Relaxed structures: ScSe

In ScSe, one Sc atom in 16 was replaced by Al or Rh. All runs used one cell of 32 atoms, in which the atoms and the lattice relaxed.

Al substituting for Sc in ScSe (Fm-3m), 1 in 16, relaxed in r2SCAN (VASP):
{"group": "Im-3m", "cell": {"a": 10.943}, "sites": [["Al", "2a", 0, 0, 0], ["Sc", "6b", 0, 0, 0.5], ["Sc", "24h", 0, 0.2554, 0.2554], ["Se", "8c", 0.25, 0.25, 0.25], ["Se", "12d", 0, 0.25, 0.5], ["Se", "12e", 0, 0, 0.2435]]}

Al substituting for Sc in ScSe (Fm-3m), 1 in 16, relaxed in PBEsol (VASP):
{"group": "Im-3m", "cell": {"a": 10.811}, "sites": [["Al", "2a", 0, 0, 0], ["Sc", "6b", 0, 0, 0.5], ["Sc", "24h", 0, 0.2553, 0.2553], ["Se", "8c", 0.25, 0.25, 0.25], ["Se", "12d", 0, 0.25, 0.5], ["Se", "12e", 0, 0, 0.2427]]}

Rh substituting for Sc in ScSe (Fm-3m), 1 in 16, relaxed in r2SCAN (VASP):
{"group": "R3m", "cell": {"a": 15.528, "c": 9.534}, "sites": [["Rh", "3a", 0, 0, 0.8397], ["Sc", "9b", 0.0032, 0.5016, 0.0017], ["Sc", "9b", 0.0789, 0.1579, 0.6775], ["Sc", "9b", 0.1693, 0.0846, 0.3331], ["Sc", "18c", 0.0017, 0.2543, 0.0133], ["Se", "3a", 0, 0, 0.4887], ["Se", "9b", 0.0048, 0.5024, 0.5062], ["Se", "9b", 0.0823, 0.1646, 0.1689], ["Se", "9b", 0.183, 0.0915, 0.8484], ["Se", "18c", 0.0008, 0.2471, 0.5094]]}

Rh substituting for Sc in ScSe (Fm-3m), 1 in 16, relaxed in PBEsol (VASP):
{"group": "R3m", "cell": {"a": 15.323, "c": 9.4}, "sites": [["Rh", "3a", 0, 0, 0.8502], ["Sc", "9b", 0.0043, 0.5021, 0.9972], ["Sc", "9b", 0.0791, 0.1581, 0.6778], ["Sc", "9b", 0.17, 0.085, 0.3338], ["Sc", "18c", 0.0025, 0.2552, 0.0133], ["Se", "3a", 0, 0, 0.4905], ["Se", "9b", 0.0047, 0.5023, 0.5052], ["Se", "9b", 0.0805, 0.161, 0.1654], ["Se", "9b", 0.1831, 0.0916, 0.8471], ["Se", "18c", 0.0022, 0.2476, 0.509]]}
